Computed properties of Ag2Co3 (I4/mmm)

This crystal was derived from Rh2Co3 (I4/mmm) by replacing Rh by Ag.

How was it computed?
We optimised the atoms and lattice with plane-wave PBEsol in VASP, keeping the symmetry. We then ran MVS (VASP) on the result. For comparison we relaxed it with the machine-learned potential PET-OMat-S.

Computing times, on virtual CPUs of a shared Intel Xeon server
Method | k-points | One run
PBEsol (VASP) | 15×15×15 | not given
MVS (VASP) | 15×15×15 | not given
PET-OMat-S | n/a | under 1 s on 1 CPU
PBEsol+DMFT (w2dynamics) | 14×14×14 | 13 min on 8 CPUs
One run is the wall time to compute the 5-atom cell from scratch, at fixed geometry with those k-points, plus any analysis of its bands, orbitals and charges, which differs between methods. DMFT's k-points and times are for primitive cells, which can have fewer atoms, and one run covers its bands and all the iterations of its loop.

A machine-learned potential finds that this structure, once disturbed, distorts and gains at least 14 meV per atom. MVS is the meta-GGA “made very simple”, a forerunner of SCAN. The density of states is a broadened average over interpolated bands, and can be 20% or more from the value at the Fermi level itself. Bulk Ag2Co3 was computed with parallel spins. At its relaxed geometry under PBEsol, the lower of two antiparallel starts ends within 15 meV per magnetic atom, so the true order is left open.

Where are the atoms?
data_Ag2Co3
_symmetry_space_group_name_H-M 'I4/mmm'
_symmetry_Int_Tables_number 139
_cell_length_a 2.675
_cell_length_b 2.675
_cell_length_c 18.107
_cell_angle_alpha 90
_cell_angle_beta 90
_cell_angle_gamma 90
loop_
_atom_site_label
_atom_site_fract_x
_atom_site_fract_y
_atom_site_fract_z
Co1 0 0 0
Co2 0 0 0.4189
Ag1 0 0 0.189

What does the calculation predict?
Formation energy (eV/atom): PBEsol gives 0.238, PET-OMat-S gives 0.219
Spin moment per atom (μB): PBEsol gives 0.99, MVS gives 1.10
Volume per atom (Å³): PBEsol gives 12.96, PET-OMat-S gives 13.74
Bulk modulus (GPa): PET-OMat-S gives 119
Density of states at E_F (states/eV per atom): PBEsol gives 1.18, MVS gives 1.04

It has no band gap in PBEsol, and the states at the Fermi level are mainly Co d. r2SCAN in the program VASP has no result, as it relaxes the parent to another structure. Dynamical mean-field theory (PBEsol+DMFT in w2dynamics; U = 7.3 eV and J = 0.88 eV on Co d) describes the paramagnet at 600 K. Such results depend on U and J. The paramagnet is a metal whose quasiparticles are damped, so its mass enhancement is rough. It has a mass enhancement of 3.5 and unscreened d moments of up to 1.2 μB.

What is known of its stability?
At 0 K, PET-OMat-S finds it unstable, with imaginary vibration in a supercell of 80 atoms (down to 71i cm⁻¹). In PBEsol it is unstable against its elements.